Computed properties of PtCuAl2 (Imm2)

PtCuAl2 was derived from NiAgAl2 (Imm2; itself made from Ag by substitution) by replacing Ag by Cu, then replacing Ni by Pt.

Method
VASP relaxed the cell in PBEsol, with PBE PAW potentials (Al, Cu, Pt), a 500 eV cutoff, Gaussian smearing of 0.1 eV. A copy was also relaxed with the machine-learned potential MACE-MPA-0 and MS-PBEl (VASP).

Computing times, on virtual CPUs of a shared Intel Xeon server
Method | k-points | One run
PBEsol (VASP) | 14×14×14 | 2.5 min on 1 CPU
r2SCAN (VASP) | 14×14×14 | 4.4 min on 6 CPUs
MS-PBEl (VASP) | 14×14×14 | 3.6 min on 8 CPUs
RPA@r2SCAN (VASP) | n/a | 81 min on 16 CPUs
MACE-MPA-0 | n/a | under 1 s on 1 CPU
One run is the wall time to compute the 4-atom cell from scratch, at fixed geometry with those k-points, plus any analysis of its bands, orbitals and charges, which differs between methods. The RPA's time for a cell covers about twenty starts of its program, on the primitive cell and several k-meshes, which count as one run.

The Fermi velocity is from interpolated bands, which at times puts it 10 to 20% too low. MS-PBEl is a meta-GGA “made simple”, meant for molecules on metals. The density of states is a broadened average over interpolated bands, and can be 20% or more from the value at the Fermi level itself.

Properties
Property | PBEsol | MACE-MPA-0 | MS-PBEl
Formation energy (eV/atom) | −0.502 | −0.519 | −0.549
Volume per atom (Å³) | 14.03 | 14.25 | 14.12
Bulk modulus (GPa) | n/a | 141 | n/a
Density of states at E_F (states/eV per atom) | 0.35 | n/a | 0.35
Mean Fermi velocity (10⁵ m/s) | 7.4 | n/a | 7.4

It has no band gap in PBEsol. The force field EAM has no result, as it relaxes the crystal to another structure.

Stability
At 0 K, MACE-MPA-0 finds no imaginary vibration in a supercell of 64 atoms. The RPA's numerical error is about 5 meV per atom in a crystal with a clear gap and 15 in one without, or at times three times that, so it doesn't resolve smaller differences. In RPA@r2SCAN (VASP), at the PBEsol geometry and so with some strain energy, this crystal's formation energy from the elements is −0.503 eV/atom.

Structure
The crystal is orthorhombic (Imm2). Its primitive cell in POSCAR format:
PtCuAl2
1.0
0 -2.8737 0
0 0 4.8678
-4.0126 1.4368 2.4339
Al Pt Cu
2 1 1
Direct
0.2493 0.4179 0.4986
0.7507 0.9164 0.5014
0.5 0.8337 0
0 0.332 0